Crystal record: Cd3Pd3Zn2 (Immm)

Cd3Pd3Zn2 was built from Mg3Pd3Zn2 (Immm) by replacing Mg by Cd.

Method
r2SCAN: meta-GGA DFT, gave the structure
HSE06: hybrid DFT, relaxed for itself
PBEsol: plane-wave DFT, relaxed for itself
PET-MAD-S 1.6: machine-learned potential, relaxed for itself

Computing times, on virtual CPUs of a shared AMD EPYC server
Method | k-points | One run
r2SCAN | 10×10×10 | 2.5 min on 1 CPU
PBEsol | 10×10×10 | 1.8 min on 1 CPU
r2SCAN+rVV10 | 10×10×10 | 51 s on 2 CPUs
HISS | 8×8×8 | 47 s on 12 CPUs
HSE06 | 8×8×8 | 57 s on 12 CPUs
PET-MAD-S 1.6 | n/a | under 1 s on 1 CPU
One run is the wall time to compute the 8-atom cell from scratch, at fixed geometry with those k-points, plus any analysis of its bands, orbitals and charges, which differs between methods.

HSE06 tends to make a metal's bands too wide and its moments too large, so a GGA is often nearer to measurement. The density of states is a broadened average over interpolated bands, and can be 20% or more from the value at the Fermi level itself.

Structure
The crystal is orthorhombic, Immm (No. 71), with a = 3.755 Å, b = 4.147 Å, c = 16.723 Å. Its sites are Cd 2a (0, 0, 0), 4j (0, 1/2, 0.1257); Zn 4i (0, 0, 0.2505); Pd 2c (0, 0, 1/2), 4j (1/2, 0, 0.1385).

Properties
Formation energy (eV/atom): r2SCAN gives −0.376, HSE06 gives −0.477, PBEsol gives −0.354, PET-MAD-S 1.6 gives −0.381
Volume per atom (Å³): r2SCAN gives 16.28, HSE06 gives 16.57, PBEsol gives 15.88, PET-MAD-S 1.6 gives 16.32
Bulk modulus (GPa): PBEsol gives 126, PET-MAD-S 1.6 gives 107
Density of states within 0.4 eV of E_F (states/eV per atom): r2SCAN gives 0.26, HSE06 gives 0.23, PBEsol gives 0.27
Shear modulus (GPa): PBEsol gives 43, PET-MAD-S 1.6 gives 33
Debye temperature from elasticity (K): PBEsol gives 272, PET-MAD-S 1.6 gives 241

It has no band gap in r2SCAN. It has none in HISS or HSE06 either.

Stability
At 0 K, r2SCAN finds no imaginary vibration at the zone centre.